Relaxed structures: SiS2

In SiS2, one Si atom in 12 (site 2 of 3) was replaced by Li, Cu or Te. All runs used one cell of 36 atoms, in which the atoms and the lattice relaxed.

Li substituting for Si (site 2 of 3) in SiS2 (P21/c), 1 in 12, spin-polarized, relaxed in r2SCAN:
36
Lattice="7.3845 0.1318 -0.0419 0.1356 7.5111 0.0625 -3.1612 0.0635 15.1812" pbc="T T T"
Si 2.713 1.064 0.112
Si 4.871 6.627 0.085
S 3.023 6.689 1.163
S 6.672 6.676 1.222
S 2.782 2.781 1.357
S 6.552 3.073 1.478
Si 6.568 4.952 2.494
Si 1.012 2.775 2.578
S 1.035 4.657 3.576
S 4.84 4.982 3.741
S 1.19 1.036 3.804
S 5.002 1.089 4.026
Si 5.024 6.687 5.034
Si -0.523 1.004 5.119
S -0.509 6.612 6.14
S 3.178 6.652 6.11
S 3.185 3.141 6.247
S -0.494 2.646 6.493
Si 1.437 2.793 7.418
Si 3.188 4.939 7.402
S 1.351 4.666 8.457
S 1.704 1.033 8.612
S 3.798 1.127 8.844
S 4.825 5.023 8.764
Si 4.528 6.843 9.893
S -0.881 7.232 10.333
S -0.589 2.436 11.266
S 3.042 6.647 11.461
S 3.275 3.021 11.753
Li -0.193 0.284 12.398
Si -2.123 2.753 12.613
Si 3.361 4.924 12.679
S -2.085 4.671 13.599
S -2.163 1.042 14.015
S 1.617 4.995 13.976
S 1.409 1.077 14.189

Li substituting for Si (site 2 of 3) in SiS2 (P21/c), 1 in 12, spin-polarized, relaxed in PBEsol:
36
Lattice="7.3288 0.1177 -0.0238 0.1208 7.4875 0.0606 -3.1023 0.0673 14.8479" pbc="T T T"
Si 2.718 1.069 0.129
Si 4.844 6.599 0.111
S 3.011 6.689 1.225
S 6.672 6.66 1.207
S 2.817 2.816 1.334
S 6.527 3.043 1.43
Si 1.034 2.777 2.538
Si 6.527 4.921 2.457
S 1.029 4.647 3.567
S 1.225 1.019 3.741
S 4.759 4.933 3.652
S 4.957 1.076 3.896
Si 4.949 6.657 4.922
Si -0.528 0.996 5.007
S -0.534 6.578 6.031
S 3.088 6.645 5.978
S 3.137 3.121 6.078
S -0.548 2.651 6.368
Si 3.145 4.916 7.247
Si 1.393 2.777 7.271
S 1.321 4.644 8.334
S 1.677 1.002 8.444
S 3.774 1.131 8.62
S 4.82 4.994 8.567
Si 4.511 6.831 9.668
S -0.839 7.285 10.028
S -0.496 2.402 11.008
S 3.033 6.641 11.243
S 3.292 2.995 11.471
Li -0.216 0.209 12.146
Si -2.053 2.741 12.331
Si 3.372 4.891 12.425
S -2.008 4.663 13.321
S -2.129 1.032 13.733
S 1.622 4.934 13.717
S 1.452 1.052 13.833

Cu substituting for Si (site 2 of 3) in SiS2 (P21/c), 1 in 12, spin-polarized, relaxed in r2SCAN:
36
Lattice="7.3973 0.0679 -0.0195 0.0682 7.5882 0.0272 -3.125 0.0266 14.6127" pbc="T T T"
Si 4.754 6.655 0.019
S 2.906 6.767 1.084
S 2.758 2.773 1.235
S 6.573 6.67 1.152
S 6.5 3.035 1.409
Si 0.979 2.804 2.435
Si 6.521 4.927 2.399
S 0.998 4.698 3.423
S 1.139 1.059 3.663
S 4.796 4.96 3.672
S 4.947 1.008 3.914
Si 4.967 6.698 4.912
Si -0.578 1.052 4.957
S 3.134 6.644 6.039
S -0.572 6.75 5.979
S -0.584 2.76 6.242
S 3.049 2.994 6.168
Si 3.136 4.852 7.217
Si 1.265 2.792 7.348
S 1.316 4.715 8.311
S 4.907 4.83 8.406
S 1.444 1.129 8.638
S 4.77 0.895 8.922
Cu -0.555 1.042 9.721
Si 4.802 6.513 9.716
S -0.643 6.553 10.521
S -0.494 2.967 10.797
S 3.113 6.552 11.021
S 3.325 2.963 11.238
Si -2.129 2.806 12.15
Si 3.312 4.827 12.255
S -2.173 4.666 13.227
S -2.146 1.034 13.366
S 1.537 4.891 13.458
S 1.455 0.95 13.55
Si -0.403 1.057 14.603

Cu substituting for Si (site 2 of 3) in SiS2 (P21/c), 1 in 12, spin-polarized, relaxed in PBEsol:
36
Lattice="7.2802 0.0711 -0.0341 0.0699 7.6451 0.0253 -3.1057 0.024 14.1581" pbc="T T T"
Si 4.678 6.701 0.002
S 6.531 6.713 1.08
S 2.854 6.859 1.113
S 2.77 2.823 1.17
S 6.388 3.06 1.319
Si 6.425 4.958 2.312
Si 0.987 2.831 2.367
S 1.003 4.715 3.383
S 4.665 4.997 3.539
S 1.165 1.058 3.558
S 4.836 1.004 3.72
Si 4.85 6.761 4.747
Si -0.584 1.049 4.809
S -0.573 6.801 5.839
S 2.999 3.046 5.91
S 3.005 6.721 5.858
S -0.637 2.769 6.078
Si 3.073 4.895 6.99
Si 1.243 2.807 7.13
S 1.273 4.718 8.125
S 4.885 4.886 8.116
S 1.462 1.107 8.384
S 4.649 0.921 8.616
Cu -0.542 1.03 9.44
Si 4.734 6.588 9.405
S -0.603 6.616 10.257
S -0.472 2.988 10.414
S 3 6.615 10.659
S 3.209 2.999 10.791
Si -2.132 2.819 11.735
Si 3.206 4.854 11.843
S -2.152 4.686 12.818
S -2.205 1.041 12.945
S 1.41 0.919 13.039
S 1.426 4.899 13.044
Si -0.426 1.069 14.132

Te substituting for Si (site 2 of 3) in SiS2 (P21/c), 1 in 12, relaxed in r2SCAN:
36
Lattice="7.5255 0.0655 0.0733 0.0663 7.4873 0.0432 -2.9927 0.0632 15.1732" pbc="T T T"
Si 2.896 0.987 0.191
Si 4.956 6.528 0.183
S 3.101 6.596 1.248
S 6.75 6.592 1.359
S 2.928 2.716 1.464
S 6.769 2.966 1.602
Si 1.097 2.764 2.582
Si 6.736 4.852 2.6
S 1.077 4.663 3.557
S 1.206 1.028 3.844
S 5.006 4.841 3.869
S 5.115 0.987 4.129
Si -0.545 1.039 5.087
Si 5.134 6.564 5.129
S 3.271 6.449 6.196
S -0.56 6.651 6.153
S -0.549 2.795 6.337
S 3.14 2.899 6.417
Si 1.288 2.81 7.467
Si 3.277 4.748 7.49
S 1.385 4.692 8.489
S 4.34 0.668 8.799
S 1.266 1.119 8.775
S 4.974 4.694 8.815
Te -0.981 1.556 9.756
Si 4.783 6.49 10.014
S -0.837 6.875 10.871
S 3.242 6.37 11.504
S -0.032 2.834 11.795
S 3.865 2.871 11.987
Si 3.675 4.802 12.888
Si -1.784 2.862 12.967
S -1.982 4.808 13.845
S 1.913 4.829 14.135
S -1.893 1.107 14.211
S 1.75 0.973 14.288

Te substituting for Si (site 2 of 3) in SiS2 (P21/c), 1 in 12, relaxed in PBEsol:
36
Lattice="7.505 0.0751 0.0457 0.0754 7.4801 0.0571 -3.0356 0.0907 14.6998" pbc="T T T"
Si 2.878 0.994 0.174
Si 4.936 6.527 0.176
S 3.107 6.617 1.294
S 6.768 6.613 1.291
S 2.948 2.756 1.404
S 6.759 2.967 1.498
Si 1.108 2.768 2.512
Si 6.726 4.853 2.509
S 1.076 4.656 3.52
S 1.231 1.008 3.746
S 4.966 4.83 3.738
S 5.102 1.008 3.93
Si -0.551 1.028 4.949
Si 5.098 6.582 4.963
S 3.205 6.491 5.982
S -0.578 6.634 6.038
S 3.133 2.928 6.135
S -0.569 2.792 6.197
Si 3.26 4.763 7.242
Si 1.32 2.791 7.257
S 1.398 4.67 8.298
S 4.277 0.728 8.44
S 1.329 1.085 8.542
S 5 4.732 8.51
Te -0.992 1.572 9.384
Si 4.744 6.54 9.685
S -0.87 6.909 10.583
S 3.152 6.428 11.122
S -0.081 2.88 11.403
S 3.777 2.908 11.535
Si 3.589 4.828 12.468
Si -1.854 2.891 12.553
S -2.039 4.836 13.445
S 1.66 0.983 13.741
S 1.819 4.817 13.709
S -1.989 1.121 13.776
